Computed properties of SrRuS3 (Imma)

This crystal was modelled from SrRuO3 (Imma) by replacing O by S.

PBEsol: plane-wave DFT (our DFT code), gave the structure
MACE-MPA-0: machine-learned potential, relaxed for itself
r2SCAN: meta-GGA DFT (our DFT code), at the PBEsol geometry
PBE+rVV10L: plane-wave DFT (VASP), at the PBEsol geometry

Computing times, on virtual CPUs of a shared Intel Xeon (Granite Rapids) server
Method | k-points | One run
PBEsol (our DFT code) | 7×7×7 | 2.3 min on 2 CPUs
PBE+rVV10L (VASP) | 7×7×7 | not given
r2SCAN (our DFT code) | 7×7×7 | 2.7 min on 2 CPUs
MACE-MPA-0 | n/a | under 1 s on 1 CPU
One run is the wall time to compute the 10-atom cell from scratch, at fixed geometry with those k-points, plus any analysis of its bands, orbitals and charges, which differs between methods.

A machine-learned potential finds that this structure, once disturbed, distorts and gains at least 138 meV per atom. The density of states is a broadened average over interpolated bands, and can be 20% or more from the value at the Fermi level itself. The formation energy's elemental references include the S8 molecule. The spins were started parallel, and another order may lie lower.

{"space_group": "Imma (No. 74)", "abc_angstrom": [6.319, 9.048, 6.899], "angles": [90, 90, 90], "sites": [["S", "8g", 0.25, 0.0546, 0.75], ["S", "4e", 0, 0.25, 0.4066], ["Sr", "4e", 0, 0.75, 0.0013], ["Ru", "4b", 0, 0, 0.5]]}

At 0 K, MACE-MPA-0 finds it unstable against strain.

Property | PBEsol | MACE-MPA-0 | r2SCAN | PBE+rVV10L
Formation energy (eV/atom) | −0.844 | −0.781 | n/a | n/a
Spin moment per atom (μB) | 0.32 | n/a | 0.40 | 0.35
Volume per atom (Å³) | 19.72 | 20.43 | n/a | n/a
Density of states at E_F (states/eV per atom) | 0.87 | n/a | 0.49 | 0.77

It has no band gap in PBEsol, and the states at the Fermi level are mainly S p and Ru d. The hybrid HSE06 in our DFT code has no result, as its electronic state failed the program's own checks.